Relaxed structures: Tl2MnSnTe4

In Tl2MnSnTe4, one Tl atom in 8 was replaced by Mg or Zn. All runs used one cell of 32 atoms, in which the atoms and the lattice relaxed.

Tl2MnSnTe4 (I-42m), spin-polarized, not the ground state, relaxed in PBEsol:
{"group": "I-42m", "cell": {"a": 8.417, "c": 6.9}, "sites": [["Mn", "2a", 0, 0, 0], ["Sn", "2b", 0, 0, 0.5], ["Te", "8i", 0.1806, 0.1806, 0.7578], ["Tl", "4c", 0, 0.5, 0]]}

Mg substituting for Tl in Tl2MnSnTe4 (I-42m), 1 in 8, spin-polarized, not the ground state, relaxed in r2SCAN:
32
Lattice="8.4791 -0.0596 7.2621 8.364 -0.0899 -7.1242 -0.1322 8.8143 -7.1749" pbc="T T T"
Tl 8.316 4.338 -10.705
Tl 4.057 8.651 -10.55
Te 6.892 7.071 -9.214
Te 11.043 5.824 -8.943
Mn 8.167 8.508 -7.229
Tl 8.373 4.163 -7.077
Tl 12.439 8.649 -6.889
Te 1.688 7.458 -5.479
Te 6.951 1.418 -5.353
Te 5.635 5.816 -5.404
Te 14.121 5.83 -5.339
Te 9.708 7.273 -5.31
Te 11.079 2.998 -5.219
Sn 8.546 -0.031 -3.614
Mn 4.101 4.357 -3.639
Tl 8.284 4.609 -3.467
Mn 12.732 4.37 -3.444
Tl 4.307 8.629 -3.275
Te 5.579 2.841 -1.851
Te 9.894 1.377 -1.656
Te 14.153 2.727 -1.724
Te 11.158 5.8 -1.685
Te 6.951 7.256 -1.749
Te 1.702 1.496 -1.582
Sn 4.23 4.467 -0.029
Tl 8.261 3.872 0.06
Sn 12.631 4.247 0.076
Mn 8.392 8.718 0.057
Mg 3.554 0.738 0.57
Te 6.427 1.153 1.351
Te 11.137 2.707 1.853
Sn 8.367 0.205 3.577

Mg substituting for Tl in Tl2MnSnTe4 (I-42m), 1 in 8, spin-polarized, not the ground state, relaxed in PBEsol:
32
Lattice="8.2564 -0.0328 7.0595 8.1546 -0.0487 -6.9373 -0.0916 8.4199 -6.9889" pbc="T T T"
Tl 3.972 8.356 -10.326
Te 6.626 6.745 -8.851
Te 10.733 5.68 -8.731
Mn 8.061 8.157 -7.047
Tl 8.23 4.109 -6.893
Tl 12.222 8.269 -6.762
Te 1.602 6.918 -5.354
Te 6.727 1.451 -5.259
Te 5.523 5.689 -5.24
Te 9.536 6.949 -5.159
Te 13.808 5.671 -5.133
Te 10.814 2.78 -4.979
Mn 3.972 4.228 -3.577
Sn 8.279 -0.037 -3.497
Tl -0.017 4.211 -3.504
Tl 8.11 4.362 -3.427
Mn 12.441 4.202 -3.317
Tl 4.182 8.326 -3.273
Te 5.497 2.705 -1.925
Te 13.894 2.562 -1.709
Te 10.841 5.656 -1.679
Te 6.745 6.917 -1.692
Te 9.709 1.399 -1.598
Te 1.702 1.484 -1.451
Tl 8.091 3.936 0.015
Sn 4.128 4.227 -0.011
Sn 12.314 4.071 0.07
Mn 8.207 8.323 0.056
Mg 3.554 0.459 0.509
Te 6.301 1.219 1.187
Te 10.778 2.558 1.855
Sn 8.126 0.342 3.484

Mg substituting for Tl in Tl2MnSnTe4 (I-42m), 1 in 8, spin-polarized, not the ground state, relaxed in HSE06:
32
Lattice="8.4726 -0.0737 7.285 8.356 -0.1131 -7.1448 -0.1526 8.8024 -7.1909" pbc="T T T"
Tl 4.037 8.609 -10.571
Te 6.887 7.036 -9.283
Te 11.018 5.792 -8.943
Mn 8.139 8.462 -7.242
Tl 8.347 4.128 -7.087
Tl 12.402 8.617 -6.916
Te 1.691 7.486 -5.495
Te 5.622 5.796 -5.423
Te 14.105 5.798 -5.377
Te 6.94 1.406 -5.336
Te 11.054 2.968 -5.254
Te 9.693 7.224 -5.299
Sn 8.56 -0.042 -3.637
Mn 4.09 4.322 -3.631
Tl -0.043 4.41 -3.582
Tl 8.26 4.575 -3.465
Mn 12.715 4.346 -3.446
Tl 4.272 8.625 -3.306
Te 5.543 2.795 -1.787
Te 6.901 7.217 -1.769
Te 9.886 1.36 -1.675
Te 14.132 2.701 -1.693
Te 11.138 5.775 -1.654
Te 1.68 1.508 -1.628
Sn 4.206 4.466 -0.017
Tl 8.234 3.826 0.072
Sn 12.613 4.222 0.088
Mn 8.337 8.702 0.056
Mg 3.573 0.775 0.518
Te 6.435 1.146 1.402
Te 11.124 2.669 1.837
Sn 8.362 0.151 3.589

Zn substituting for Tl in Tl2MnSnTe4 (I-42m), 1 in 8, spin-polarized, not the ground state, relaxed in r2SCAN:
{"group": "F222", "cell": {"a": 14.189, "b": 17.195, "c": 17.242}, "sites": [["Mn", "8g", 0, 0, 0.2506], ["Mn", "8h", 0.25, 0.25, 0.0014], ["Sn", "8f", 0, 0.2495, 0], ["Sn", "8i", 0.25, 0.0008, 0.75], ["Te", "16k", 0.1227, 0.0858, 0.8398], ["Te", "16k", 0.1243, 0.1599, 0.0864], ["Te", "16k", 0.1252, 0.0874, 0.3377], ["Te", "16k", 0.1254, 0.1628, 0.5872], ["Tl", "4b", 0, 0, 0.5], ["Tl", "4c", 0.25, 0.25, 0.25], ["Tl", "4d", 0.25, 0.25, 0.75], ["Tl", "8e", 0.2389, 0, 0], ["Tl", "8j", 0.0001, 0.25, 0.25], ["Zn", "4a", 0, 0, 0]]}

Zn substituting for Tl in Tl2MnSnTe4 (I-42m), 1 in 8, spin-polarized, not the ground state, relaxed in PBEsol:
{"group": "F222", "cell": {"a": 13.709, "b": 16.679, "c": 16.742}, "sites": [["Mn", "8f", 0, 0.2479, 0.5], ["Mn", "8i", 0.25, 0.0024, 0.25], ["Sn", "8g", 0, 0, 0.2465], ["Sn", "8h", 0.25, 0.25, 0.0005], ["Te", "16k", 0.1193, 0.1597, 0.0911], ["Te", "16k", 0.1221, 0.1597, 0.5923], ["Te", "16k", 0.1272, 0.0912, 0.3401], ["Te", "16k", 0.1352, 0.0953, 0.8374], ["Tl", "4a", 0, 0, 0], ["Tl", "4b", 0, 0, 0.5], ["Tl", "4c", 0.25, 0.25, 0.25], ["Tl", "8e", 0.2498, 0, 0], ["Tl", "8j", 0.0105, 0.25, 0.75], ["Zn", "4d", 0.25, 0.25, 0.75]]}
